Relaxed structures: TlCoBiCl6

Films of TlCoBiCl6 with (11-20) faces were cut to different thicknesses. Each has the bulk's composition, and bare surfaces. The in-plane lattice was held at the bulk's, and all atoms relaxed.

TlCoBiCl6 (P312), spin-polarized, relaxed in PBEsol:
{"group": "P312", "cell": {"a": 6.682, "c": 6.821}, "sites": [["Bi", "1f", "2/3", "1/3", 0.5], ["Cl", "6l", 0.2993, 0.0147, 0.2925], ["Co", "1b", 0, 0, 0.5], ["Tl", "1c", "1/3", "2/3", 0]]}

TlCoBiCl6 (P312), spin-polarized, relaxed in r2SCAN:
{"group": "P312", "cell": {"a": 6.748, "c": 6.982}, "sites": [["Bi", "1f", "2/3", "1/3", 0.5], ["Cl", "6l", 0.3034, 0.0164, 0.2939], ["Co", "1b", 0, 0, 0.5], ["Tl", "1c", "1/3", "2/3", 0]]}

The (11-20) surface of TlCoBiCl6 (P312), 6.7 Å film, spin-polarized, relaxed in HSE06:
18
Lattice="7.1331 0 0 0 11.7519 0 0 0 19.1218" pbc="T T F"
Cl 2.035 2.135 5.381
Bi 2.535 1.911 7.764
Cl 4.824 11.618 7.885
Cl 3.633 4.445 7.981
Cl 1.347 11.183 8.146
Cl 3.537 8.027 8.392
Cl 0.341 2.9 8.606
Tl 0.808 6.323 8.62
Co 3.311 10.217 8.836
Co 3.822 4.341 10.286
Tl 6.325 0.447 10.501
Cl 6.792 8.776 10.515
Cl 3.596 2.151 10.73
Cl 5.786 5.307 10.976
Cl 3.5 10.321 11.141
Cl 2.309 5.742 11.237
Bi 4.598 7.787 11.358
Cl 5.098 8.011 13.741

The (11-20) surface of TlCoBiCl6 (P312), 6.7 Å film, spin-polarized, relaxed in PBEsol:
18
Lattice="6.821 0 0 0 11.5733 0 0 0 19.1218" pbc="T T F"
Cl 1.96 2.192 5.424
Bi 2.449 1.894 7.811
Cl 4.613 11.398 7.85
Cl 3.53 4.439 8.061
Cl 1.244 10.996 8.095
Cl 3.341 7.906 8.425
Cl 0.236 2.852 8.708
Tl 0.726 6.132 8.685
Co 3.135 10.058 8.826
Co 3.686 4.271 10.296
Tl 6.095 0.345 10.437
Cl 6.585 8.639 10.414
Cl 3.48 2.119 10.697
Cl 5.577 5.21 11.027
Cl 3.291 10.225 11.06
Cl 2.208 5.612 11.272
Bi 4.372 7.68 11.311
Cl 4.861 7.978 13.698

The (11-20) surface of TlCoBiCl6 (P312), 6.7 Å film, spin-polarized, relaxed in r2SCAN:
18
Lattice="6.9799 0 0 0 11.6888 0 0 0 19.1218" pbc="T T F"
Cl 1.938 2.136 5.388
Bi 2.475 1.905 7.772
Cl 4.744 11.541 7.9
Cl 3.574 4.454 7.98
Cl 1.293 11.106 8.147
Cl 3.455 7.991 8.413
Tl 0.744 6.254 8.61
Cl 0.276 2.889 8.664
Co 3.238 10.167 8.861
Co 3.742 4.322 10.261
Tl 6.236 0.41 10.512
Cl 6.703 8.733 10.458
Cl 3.525 2.147 10.709
Cl 5.687 5.262 10.975
Cl 3.406 10.299 11.142
Cl 2.236 5.697 11.221
Bi 4.505 7.749 11.35
Cl 5.042 7.981 13.734

The (11-20) surface of TlCoBiCl6 (P312), 10.0 Å film, spin-polarized, relaxed in HSE06:
27
Lattice="7.1331 0 0 0 11.7519 0 0 0 22.4627" pbc="T T F"
Cl 3.568 8.409 6.198
Cl 2.411 3.926 6.629
Cl 2.212 0.155 6.717
Tl 1.205 6.853 7.31
Co 3.462 10.147 7.589
Bi 3.75 2.104 7.806
Cl 5.192 11.411 8.391
Cl 2.213 9.254 9.336
Cl 5.238 3.565 9.541
Cl 5.728 8.008 9.716
Cl 2.285 2.003 9.84
Cl 2.376 5.547 10.012
Co 3.567 3.77 11.231
Bi 3.567 7.589 11.231
Tl 0 10.402 11.231
Cl 4.757 5.547 12.451
Cl 4.848 2.003 12.622
Cl 1.405 8.008 12.746
Cl 1.895 3.565 12.921
Cl 4.92 9.254 13.127
Cl 1.941 11.411 14.072
Bi 3.383 2.104 14.657
Co 3.671 10.147 14.873
Tl 5.928 6.853 15.153
Cl 4.921 0.155 15.745
Cl 4.723 3.926 15.834
Cl 3.565 8.409 16.265

The (11-20) surface of TlCoBiCl6 (P312), 10.0 Å film, spin-polarized, relaxed in PBEsol:
27
Lattice="6.821 0 0 0 11.5733 0 0 0 22.4627" pbc="T T F"
Cl 3.463 8.263 6.368
Cl 2.229 3.906 6.699
Cl 2.1 0.098 6.784
Tl 1.097 6.744 7.503
Co 3.323 9.991 7.677
Bi 3.603 2.082 7.854
Cl 5.024 11.231 8.43
Cl 2.103 9.152 9.37
Cl 5.08 3.502 9.614
Cl 5.576 7.921 9.729
Cl 2.157 1.964 9.906
Cl 2.233 5.404 10.032
Co 3.41 3.69 11.231
Bi 3.41 7.479 11.231
Tl 0 10.342 11.231
Cl 4.588 5.404 12.43
Cl 4.664 1.964 12.557
Cl 1.245 7.921 12.734
Cl 1.741 3.502 12.849
Cl 4.718 9.152 13.093
Cl 1.797 11.231 14.033
Bi 3.218 2.082 14.609
Co 3.498 9.991 14.785
Tl 5.724 6.744 14.96
Cl 4.721 0.098 15.679
Cl 4.592 3.906 15.764
Cl 3.358 8.263 16.094

The (11-20) surface of TlCoBiCl6 (P312), 13.4 Å film, spin-polarized, relaxed in HSE06:
36
Lattice="7.1331 0 0 0 11.7519 0 0 0 25.8036" pbc="T T F"
Cl 2.065 3.868 6.515
Cl 3.177 8.294 6.633
Cl 1.896 0.075 6.896
Bi 3.554 2.122 7.594
Tl 0.882 6.629 7.652
Co 3.202 10.155 7.855
Cl 5.091 11.438 8.147
Cl 5.189 3.728 9.03
Cl 2.324 2.096 9.762
Cl 5.84 8.182 9.785
Cl 2.327 9.592 9.922
Cl 2.558 5.691 10.072
Tl 6.753 11.219 10.882
Co 3.856 3.807 11.052
Bi 3.887 7.695 11.397
Cl 4.985 2.001 12.139
Cl 5.13 5.524 12.286
Cl 2.087 3.65 12.783
Cl 5.046 9.526 13.021
Cl 2.003 11.4 13.517
Cl 2.148 7.877 13.665
Bi 3.246 1.819 14.407
Co 3.277 9.683 14.752
Tl 0.38 5.343 14.921
Cl 4.575 11.567 15.732
Cl 4.806 3.716 15.882
Cl 1.294 2.306 16.018
Cl 4.809 7.972 16.041
Cl 1.944 9.604 16.774
Cl 2.042 5.562 17.656
Co 3.931 4.279 17.948
Tl 6.251 0.753 18.151
Bi 3.58 7.998 18.21
Cl 5.237 5.951 18.908
Cl 3.956 2.418 19.171
Cl 5.068 9.744 19.289

The (11-20) surface of TlCoBiCl6 (P312), 13.4 Å film, spin-polarized, relaxed in PBEsol:
36
Lattice="6.821 0 0 0 11.5733 0 0 0 25.8036" pbc="T T F"
Cl 1.959 3.83 6.627
Cl 3.061 8.152 6.928
Cl 1.817 0.039 7.054
Bi 3.477 2.09 7.703
Tl 0.757 6.465 7.811
Co 3.098 10.025 8.026
Cl 4.979 11.241 8.174
Cl 5.087 3.659 9.194
Cl 2.263 2.057 9.894
Cl 5.822 8.123 9.87
Cl 2.452 5.579 10.104
Cl 2.348 9.607 10.087
Tl 6.479 11.059 10.942
Co 3.691 3.725 11.109
Bi 3.78 7.579 11.415
Cl 4.785 1.955 12.22
Cl 4.97 5.358 12.304
Cl 1.924 3.617 12.741
Cl 4.896 9.404 13.063
Cl 1.851 11.145 13.5
Cl 2.035 7.742 13.583
Bi 3.041 1.792 14.389
Co 3.13 9.512 14.695
Tl 0.342 5.272 14.862
Cl 4.473 3.82 15.716
Cl 4.369 11.365 15.7
Cl 0.999 2.336 15.933
Cl 4.558 7.843 15.909
Cl 1.734 9.445 16.609
Cl 1.842 5.454 17.629
Co 3.723 4.238 17.778
Tl 6.064 0.678 17.993
Bi 3.344 7.877 18.1
Cl 5.004 5.825 18.749
Cl 3.76 2.365 18.876
Cl 4.862 9.617 19.176

The (11-20) surface of TlCoBiCl6 (P312), 13.4 Å film, spin-polarized, relaxed in r2SCAN:
36
Lattice="6.9799 0 0 0 11.6888 0 0 0 25.8036" pbc="T T F"
Cl 1.965 3.835 6.626
Cl 3.138 8.193 6.849
Cl 1.849 0.032 6.996
Bi 3.512 2.095 7.656
Tl 0.756 6.552 7.752
Co 3.173 10.096 7.963
Cl 5.069 11.358 8.137
Cl 5.177 3.678 9.119
Cl 5.873 8.203 9.827
Cl 2.318 2.042 9.859
Cl 2.531 5.656 10.06
Cl 2.371 9.658 10.054
Tl 6.648 11.218 10.9
Co 3.803 3.781 11.094
Bi 3.861 7.667 11.398
Cl 4.914 1.99 12.222
Cl 5.099 5.466 12.302
Cl 2.011 3.68 12.769
Cl 4.969 9.525 13.035
Cl 1.881 11.311 13.501
Cl 2.066 7.835 13.581
Bi 3.119 1.822 14.406
Co 3.176 9.626 14.709
Tl 0.331 5.374 14.904
Cl 4.609 3.813 15.75
Cl 4.449 11.5 15.743
Cl 4.662 7.886 15.945
Cl 1.107 2.358 15.977
Cl 1.803 9.522 16.684
Cl 1.911 5.514 17.667
Co 3.807 4.252 17.841
Tl 6.224 0.707 18.052
Bi 3.467 7.939 18.148
Cl 5.13 5.877 18.808
Cl 3.842 2.348 18.955
Cl 5.015 9.679 19.178
